Relaxed structures: CuAsS

In CuAsS, one S atom in 8 was replaced by N, Cl or Br. All runs used one cell of 24 atoms, in which the atoms and the lattice relaxed.

CuAsS (Pnma), relaxed in r2SCAN+D3(BJ)-ATM (our DFT code):
{"group": "Pnma", "cell": {"a": 11.297, "b": 3.75, "c": 5.385}, "sites": [["As", "4c", 0.0137, 0.25, 0.3486], ["Cu", "4c", 0.1742, 0.25, 0.0672], ["S", "4c", 0.1683, 0.75, 0.8271]]}

CuAsS (Pnma), relaxed in HSE12 (our DFT code):
{"group": "Pnma", "cell": {"a": 11.401, "b": 3.768, "c": 5.478}, "sites": [["As", "4c", 0.0126, 0.25, 0.3527], ["Cu", "4c", 0.1737, 0.25, 0.0624], ["S", "4c", 0.1652, 0.75, 0.8174]]}

CuAsS (Pnma), relaxed in LDA (CP2K):
{"group": "Pnma", "cell": {"a": 11.203, "b": 3.726, "c": 5.326}, "sites": [["As", "4c", 0.0146, 0.25, 0.3475], ["Cu", "4c", 0.1755, 0.25, 0.0634], ["S", "4c", 0.1702, 0.75, 0.8296]]}

N substituting for S in CuAsS (Pnma), 1 in 8, relaxed in r2SCAN (our DFT code):
24
Lattice="-0.0215 3.7329 5.3369 -0.0215 -3.7329 5.3369 11.1823 0 -0.0451" pbc="T T T"
N 3.809 0.933 1.665
As 0.191 0.933 1.873
Cu 7.441 0.933 2.273
Cu 3.618 -0.661 2.802
As 11.053 -0.937 3.468
S 7.407 -0.938 3.571
S 1.952 -0.953 4.408
S 1.952 2.819 4.408
As 5.338 -0.933 4.493
As 5.338 2.799 4.493
Cu 9.204 -0.947 4.949
Cu 9.204 2.813 4.949
Cu 1.963 0.933 5.689
Cu 2.191 -2.8 5.855
As 5.695 0.933 6.091
S 9.268 0.933 6.226
As 5.434 -2.8 6.258
S 9.252 -2.8 6.257
S 3.704 0.933 7.134
As 0.145 0.933 7.204
Cu 7.502 0.933 7.628
Cu 3.596 -1.205 8.139
As 11.031 -0.929 8.805
S 7.385 -0.929 8.908

N substituting for S in CuAsS (Pnma), 1 in 8, relaxed in PBEsol (our DFT code):
24
Lattice="-0.02 3.7087 5.2966 -0.02 -3.7087 5.2966 11.0947 0 -0.042" pbc="T T T"
N 3.759 0.927 1.672
As 0.206 0.927 1.851
Cu 7.39 0.927 2.266
Cu 3.575 -0.673 2.77
S 7.362 -0.931 3.536
As 10.957 -0.931 3.45
S 1.959 -0.952 4.387
S 1.959 2.806 4.387
As 5.278 -0.933 4.455
As 5.278 2.787 4.455
Cu 9.121 -0.942 4.925
Cu 9.121 2.796 4.925
Cu 1.968 0.927 5.63
Cu 2.184 -2.782 5.793
As 5.666 0.927 6.051
As 5.4 -2.782 6.219
S 9.165 -2.782 6.204
S 9.187 0.927 6.168
As 0.163 0.927 7.143
S 3.665 0.927 7.1
Cu 7.461 0.927 7.582
Cu 3.555 -1.181 8.067
As 10.937 -0.924 8.747
S 7.342 -0.924 8.832

N substituting for S in CuAsS (Pnma), 1 in 8, relaxed in r2SCAN+D3(BJ)-ATM (our DFT code):
24
Lattice="-0.0226 3.7129 5.3124 -0.0226 -3.7129 5.3124 11.1409 0 -0.0474" pbc="T T T"
N 3.794 0.928 1.655
As 0.194 0.928 1.863
Cu 7.411 0.928 2.257
Cu 3.6 -0.662 2.787
As 11.009 -0.932 3.451
S 7.378 -0.932 3.555
S 1.947 -0.949 4.387
S 1.947 2.805 4.387
As 5.312 -0.928 4.47
As 5.312 2.785 4.47
Cu 9.169 -0.942 4.923
Cu 9.169 2.799 4.923
Cu 1.956 0.928 5.666
Cu 2.177 -2.785 5.826
As 5.677 0.928 6.063
As 5.417 -2.785 6.224
S 9.215 -2.785 6.228
S 9.232 0.928 6.197
S 3.69 0.928 7.106
As 0.146 0.928 7.171
Cu 7.476 0.928 7.592
Cu 3.578 -1.195 8.099
As 10.987 -0.925 8.763
S 7.356 -0.925 8.867

N substituting for S in CuAsS (Pnma), 1 in 8, relaxed in HSE06 (our DFT code):
24
Lattice="-0.0437 3.7586 5.3762 -0.0437 -3.7586 5.3762 11.2275 0 -0.0919" pbc="T T T"
N 3.868 0.94 1.628
As 0.17 0.94 1.908
Cu 7.48 0.94 2.293
Cu 3.609 -0.652 2.761
As 11.095 -0.945 3.434
S 7.375 -0.943 3.596
S 1.926 -0.959 4.401
S 1.926 2.838 4.401
As 5.338 -0.934 4.517
As 5.338 2.813 4.517
Cu 9.227 -0.95 4.96
Cu 9.227 2.829 4.96
Cu 1.941 0.94 5.712
Cu 2.177 -2.819 5.885
As 5.683 0.94 6.099
As 5.435 -2.819 6.258
S 9.289 -2.819 6.292
S 9.294 0.94 6.268
S 3.726 0.94 7.155
As 0.105 0.94 7.275
Cu 7.504 0.94 7.686
Cu 3.565 -1.227 8.137
As 11.051 -0.934 8.81
S 7.332 -0.936 8.972

N substituting for S in CuAsS (Pnma), 1 in 8, relaxed in HSE12 (our DFT code):
24
Lattice="-0.0522 3.7584 5.3689 -0.0522 -3.7584 5.3689 11.2256 0 -0.1097" pbc="T T T"
N 3.882 0.94 1.615
As 0.162 0.94 1.911
Cu 7.482 0.94 2.284
Cu 3.603 -0.649 2.744
As 11.092 -0.946 3.408
S 7.355 -0.943 3.583
S 1.916 -0.959 4.386
S 1.916 2.838 4.386
As 5.33 -0.932 4.506
As 5.33 2.811 4.506
Cu 9.222 -0.948 4.935
Cu 9.222 2.827 4.935
Cu 1.926 0.94 5.705
Cu 2.162 -2.819 5.883
As 5.668 0.94 6.077
As 5.425 -2.819 6.232
S 9.282 -2.819 6.273
S 9.284 0.94 6.252
S 3.724 0.94 7.138
As 0.089 0.94 7.269
Cu 7.489 0.94 7.667
Cu 3.551 -1.23 8.113
As 11.04 -0.933 8.777
S 7.303 -0.936 8.952

Cl substituting for S in CuAsS (Pnma), 1 in 8, relaxed in r2SCAN (our DFT code):
24
Lattice="-0.0713 3.741 5.472 -0.0713 -3.741 5.472 11.5017 0 -0.15" pbc="T T T"
As 0.048 0.935 1.893
Cl 3.241 0.935 2.143
Cu 7.761 0.935 2.134
Cu 3.707 -1.137 3.209
As 11.327 -0.945 3.42
S 7.724 -0.892 3.476
As 5.655 -1 4.54
As 5.655 2.871 4.54
S 1.868 -0.957 4.568
S 1.868 2.827 4.568
Cu 9.46 -0.93 4.923
Cu 9.46 2.801 4.923
Cu 1.728 -2.806 5.796
Cu 1.935 0.935 5.842
As 5.887 -2.806 6.114
S 9.448 -2.806 6.228
As 5.879 0.935 6.175
S 9.523 0.935 6.259
S 3.791 0.935 7.161
As 0.077 0.935 7.384
Cu 7.721 0.935 7.71
Cu 3.636 -0.733 8.681
S 7.653 -0.979 8.948
As 11.255 -0.925 8.892

Cl substituting for S in CuAsS (Pnma), 1 in 8, relaxed in PBEsol (our DFT code):
24
Lattice="-0.0657 3.7221 5.4285 -0.0657 -3.7221 5.4285 11.3953 0 -0.1384" pbc="T T T"
As 0.061 0.931 1.867
Cl 3.203 0.931 2.127
Cu 7.689 0.931 2.137
Cu 3.67 -1.117 3.171
S 7.675 -0.889 3.445
As 11.217 -0.938 3.408
As 5.599 -0.996 4.507
S 1.878 -0.944 4.54
S 1.878 2.805 4.54
As 5.599 2.857 4.507
Cu 9.37 -0.924 4.91
Cu 9.37 2.785 4.91
Cu 1.733 -2.792 5.727
Cu 1.933 0.931 5.789
As 5.808 -2.792 6.101
As 5.841 0.931 6.138
S 9.344 -2.792 6.172
S 9.423 0.931 6.207
S 3.746 0.931 7.127
As 0.096 0.931 7.32
Cu 7.666 0.931 7.667
Cu 3.605 -0.744 8.599
As 11.151 -0.923 8.837
S 7.609 -0.972 8.873

Cl substituting for S in CuAsS (Pnma), 1 in 8, relaxed in r2SCAN+D3(BJ)-ATM (our DFT code):
24
Lattice="-0.0683 3.7205 5.4489 -0.0683 -3.7205 5.4489 11.4522 0 -0.1437" pbc="T T T"
As 0.047 0.93 1.885
Cl 3.23 0.93 2.132
Cu 7.723 0.93 2.133
Cu 3.697 -1.13 3.193
As 11.278 -0.94 3.413
S 7.694 -0.888 3.468
S 1.866 -0.951 4.547
As 5.63 -0.994 4.524
S 1.866 2.811 4.547
As 5.63 2.855 4.524
Cu 9.423 -0.925 4.908
Cu 9.423 2.786 4.908
Cu 1.724 -2.79 5.774
Cu 1.927 0.93 5.819
As 5.856 -2.79 6.1
As 5.862 0.93 6.149
S 9.404 -2.79 6.209
S 9.485 0.93 6.238
S 3.778 0.93 7.127
As 0.086 0.93 7.352
Cu 7.692 0.93 7.678
Cu 3.628 -0.73 8.642
S 7.626 -0.972 8.917
As 11.21 -0.92 8.862

Cl substituting for S in CuAsS (Pnma), 1 in 8, relaxed in HSE06 (our DFT code):
24
Lattice="-0.0547 3.757 5.5264 -0.0547 -3.757 5.5264 11.5479 0 -0.116" pbc="T T T"
As 0.053 0.939 1.947
Cl 3.363 0.939 2.041
Cu 7.801 0.939 2.248
Cu 3.735 -1.134 3.211
As 11.377 -0.954 3.469
S 7.722 -0.909 3.611
S 1.848 -0.956 4.557
As 5.685 -0.989 4.623
S 1.848 2.835 4.557
As 5.685 2.868 4.623
Cu 9.515 -0.937 5.038
Cu 9.515 2.816 5.038
Cu 1.733 -2.818 5.834
Cu 1.961 0.939 5.862
As 5.998 -2.818 6.185
As 5.912 0.939 6.247
S 9.532 -2.818 6.383
S 9.607 0.939 6.4
S 3.85 0.939 7.187
As 0.088 0.939 7.469
Cu 7.767 0.939 7.84
Cu 3.68 -0.745 8.738
As 11.322 -0.924 8.995
S 7.667 -0.97 9.137

Cl substituting for S in CuAsS (Pnma), 1 in 8, relaxed in HSE12 (our DFT code):
24
Lattice="-0.0506 3.7468 5.5228 -0.0506 -3.7468 5.5228 11.5534 0 -0.1072" pbc="T T T"
As 0.06 0.937 1.958
Cl 3.438 0.937 1.973
Cu 7.813 0.937 2.276
Cu 3.734 -1.124 3.201
As 11.384 -0.952 3.472
S 7.709 -0.911 3.64
S 1.846 -0.953 4.536
S 1.846 2.826 4.536
As 5.68 -0.98 4.63
As 5.68 2.853 4.63
Cu 9.523 -0.936 5.047
Cu 9.523 2.809 5.047
Cu 1.734 -2.81 5.838
Cu 1.955 0.937 5.858
As 6.043 -2.81 6.179
As 5.908 0.937 6.246
S 9.554 -2.81 6.411
S 9.615 0.937 6.42
S 3.855 0.937 7.171
As 0.085 0.937 7.468
Cu 7.766 0.937 7.843
Cu 3.683 -0.749 8.724
As 11.334 -0.922 8.995
S 7.658 -0.962 9.162

Br substituting for S in CuAsS (Pnma), 1 in 8, relaxed in r2SCAN (our DFT code):
24
Lattice="-0.0522 3.7582 5.4866 -0.0522 -3.7582 5.4866 11.5436 0 -0.1095" pbc="T T T"
As 0.058 0.94 1.9
Br 3.4 0.94 2.066
Cu 7.844 0.94 2.228
Cu 3.728 -1.24 3.291
As 11.359 -0.95 3.452
S 7.754 -0.911 3.533
S 1.857 -0.954 4.568
As 5.69 -1.012 4.594
S 1.857 2.834 4.568
As 5.69 2.891 4.594
Cu 9.508 -0.938 4.972
Cu 9.508 2.817 4.972
Cu 1.687 -2.819 5.767
Cu 1.939 0.94 5.849
As 6.061 -2.819 6.153
As 5.911 0.94 6.221
S 9.515 -2.819 6.289
S 9.57 0.94 6.306
S 3.806 0.94 7.164
As 0.084 0.94 7.391
Cu 7.761 0.94 7.751
Cu 3.676 -0.639 8.777
As 11.307 -0.929 8.939
S 7.702 -0.968 9.02

Br substituting for S in CuAsS (Pnma), 1 in 8, relaxed in PBEsol (our DFT code):
24
Lattice="-0.0435 3.7442 5.4373 -0.0435 -3.7442 5.4373 11.4333 0 -0.0913" pbc="T T T"
As 0.082 0.936 1.874
Br 3.396 0.936 2.027
Cu 7.787 0.936 2.26
Cu 3.689 -1.225 3.249
As 11.241 -0.944 3.44
S 7.697 -0.916 3.51
S 1.862 -0.94 4.531
S 1.862 2.812 4.531
As 5.627 -1.009 4.563
As 5.627 2.881 4.563
Cu 9.412 -0.934 4.964
Cu 9.412 2.807 4.964
Cu 1.702 -2.808 5.686
Cu 1.935 0.936 5.784
As 6.016 -2.808 6.138
S 9.416 -2.808 6.236
As 5.871 0.936 6.179
S 9.465 0.936 6.251
S 3.756 0.936 7.116
As 0.101 0.936 7.317
Cu 7.704 0.936 7.705
Cu 3.645 -0.647 8.686
S 7.653 -0.956 8.947
As 11.198 -0.928 8.877

Br substituting for S in CuAsS (Pnma), 1 in 8, relaxed in r2SCAN+D3(BJ)-ATM (our DFT code):
24
Lattice="-0.0495 3.7377 5.4612 -0.0495 -3.7377 5.4612 11.4975 0 -0.1037" pbc="T T T"
As 0.061 0.934 1.892
Br 3.398 0.934 2.049
Cu 7.813 0.934 2.23
Cu 3.717 -1.235 3.275
As 11.312 -0.945 3.442
S 7.724 -0.909 3.525
S 1.854 -0.948 4.543
S 1.854 2.817 4.543
As 5.664 -1.006 4.576
As 5.664 2.875 4.576
Cu 9.472 -0.933 4.955
Cu 9.472 2.802 4.955
Cu 1.686 -2.803 5.742
Cu 1.93 0.934 5.823
As 6.04 -2.803 6.136
As 5.893 0.934 6.193
S 9.477 -2.803 6.267
S 9.532 0.934 6.282
S 3.792 0.934 7.125
As 0.089 0.934 7.355
Cu 7.733 0.934 7.715
Cu 3.667 -0.634 8.736
As 11.263 -0.924 8.903
S 7.674 -0.96 8.986

Br substituting for S in CuAsS (Pnma), 1 in 8, relaxed in HSE06 (our DFT code):
24
Lattice="-0.0387 3.7755 5.5352 -0.0387 -3.7755 5.5352 11.5755 0 -0.0819" pbc="T T T"
As 0.077 0.944 1.945
Br 3.547 0.944 1.939
Cu 7.878 0.944 2.359
Cu 3.745 -1.22 3.273
As 11.395 -0.953 3.489
S 7.727 -0.929 3.66
S 1.841 -0.954 4.547
S 1.841 2.842 4.547
As 5.702 -1.004 4.672
As 5.702 2.892 4.672
Cu 9.539 -0.947 5.083
Cu 9.539 2.834 5.083
Cu 1.703 -2.832 5.801
Cu 1.952 0.944 5.864
As 6.17 -2.832 6.21
As 5.925 0.944 6.279
S 9.586 -2.832 6.439
S 9.629 0.944 6.439
S 3.852 0.944 7.187
As 0.087 0.944 7.47
Cu 7.785 0.944 7.875
Cu 3.707 -0.668 8.808
As 11.356 -0.935 9.024
S 7.688 -0.959 9.195

Br substituting for S in CuAsS (Pnma), 1 in 8, relaxed in HSE12 (our DFT code):
24
Lattice="-0.0373 3.7665 5.5364 -0.0373 -3.7665 5.5364 11.5751 0 -0.0788" pbc="T T T"
Br 3.563 0.942 1.92
As 0.074 0.942 1.952
Cu 7.875 0.942 2.371
Cu 3.749 -1.211 3.267
As 11.398 -0.951 3.489
S 7.718 -0.927 3.676
S 1.837 -0.953 4.537
S 1.837 2.836 4.537
As 5.702 -0.999 4.679
As 5.702 2.883 4.679
Cu 9.541 -0.945 5.09
Cu 9.541 2.828 5.09
Cu 1.702 -2.825 5.807
Cu 1.952 0.942 5.862
As 6.183 -2.825 6.206
As 5.922 0.942 6.277
S 9.593 -2.825 6.457
S 9.635 0.942 6.455
S 3.86 0.942 7.179
As 0.086 0.942 7.476
Cu 7.783 0.942 7.881
Cu 3.711 -0.672 8.803
As 11.361 -0.932 9.026
S 7.681 -0.957 9.213

Br substituting for S in CuAsS (Pnma), 1 in 8, relaxed in LDA (CP2K):
24
Lattice="-0.0417 3.7186 5.4037 -0.0417 -3.7186 5.4037 11.3795 0 -0.0873" pbc="T T T"
As 0.084 0.93 1.862
Br 3.402 0.93 1.995
Cu 7.759 0.93 2.267
Cu 3.671 -1.207 3.224
As 11.189 -0.936 3.423
S 7.666 -0.915 3.495
As 5.598 -0.999 4.537
S 1.862 -0.931 4.5
S 1.862 2.79 4.5
As 5.598 2.859 4.537
Cu 9.37 -0.929 4.942
Cu 9.37 2.788 4.942
Cu 1.692 -2.789 5.642
Cu 1.922 0.93 5.749
As 6.002 -2.789 6.107
As 5.839 0.93 6.145
S 9.369 -2.789 6.202
S 9.41 0.93 6.215
S 3.727 0.93 7.076
As 0.098 0.93 7.271
Cu 7.665 0.93 7.659
Cu 3.629 -0.652 8.628
As 11.147 -0.923 8.827
S 7.625 -0.944 8.898
